Tetragonal FeIn2S4 from first principles

The starting structure is a calculated one from the Alexandria database (agm002237444).

How was it computed?
Our DFT code relaxed the cell in PBEsol, with our DFT code's soft PAW datasets, plane waves to 420 eV, Gaussian smearing of 0.1 eV. That geometry also served for LDA+SOC (VASP). A copy was also relaxed with the machine-learned potential PET-OMat-S.

Computing times, on virtual CPUs of a shared Intel Xeon server
Method | k-points | One run
PBEsol (our DFT code) | 8×8×8 | 3 min on 1 CPU
LDA+SOC (VASP) | 8×8×8 | not given
TASK (VASP) | 8×8×8 | not given
r2SCAN (VASP) | 8×8×8 | not given
HSE06 (our DFT code) | 8×8×8 | 1.8 min on 16 CPUs
PET-OMat-S | n/a | under 1 s on 1 CPU
PBEsol+DMFT (w2dynamics) | 6×6×6 | not given
One run is the wall time to compute the 7-atom cell from scratch, at fixed geometry with those k-points, plus any analysis of its bands, orbitals and charges, which differs between methods. DMFT's k-points and times are for primitive cells, which can have fewer atoms, and one run covers its bands and all the iterations of its loop.

The formation energy's elemental references include the S8 molecule. Bulk FeIn2S4 was computed with parallel spins. At its relaxed geometry under PBEsol, the lower of two antiparallel starts ends within 15 meV per magnetic atom, so the true order is left open.

Where are the atoms?
{"space_group": "I-42m (No. 121)", "abc_angstrom": [5.569, 5.569, 10.715], "angles": [90, 90, 90], "sites": [["S", "8i", 0.2536, 0.2536, 0.3915], ["Fe", "2a", 0, 0, 0], ["In", "4d", 0, 0.5, 0.25]]}

What is known of its stability?
At 0 K, PBEsol finds no imaginary vibration at the zone centre.

What does the calculation predict?
Formation energy (eV/atom): PBEsol gives −0.456, PET-OMat-S gives −0.466
Spin moment per atom (μB): PBEsol gives 0.57, LDA+SOC gives 0.57
Volume per atom (Å³): PBEsol gives 23.73, PET-OMat-S gives 25.04
Bulk modulus (GPa): PBEsol gives 32, PET-OMat-S gives 31

It has no band gap in PBEsol, and the states at the Fermi level are mainly Fe d. Dynamical mean-field theory (PBEsol+DMFT in w2dynamics; U = 6.6 eV and J = 0.82 eV on Fe d; a static U of 3 eV on S p) describes the paramagnet at 600 K. Such results depend on U and J, and a gap is typically 0.6 eV off. The paramagnet is an insulator, whose states are 45% Fe d just below the gap and 76% just above. It has a gap of about 0.8 eV and unscreened d moments of up to 3.3 μB.

What has been measured?
A sample of this composition has been made, with a cell that fits Fd-3m (Wyżga et al., 2020).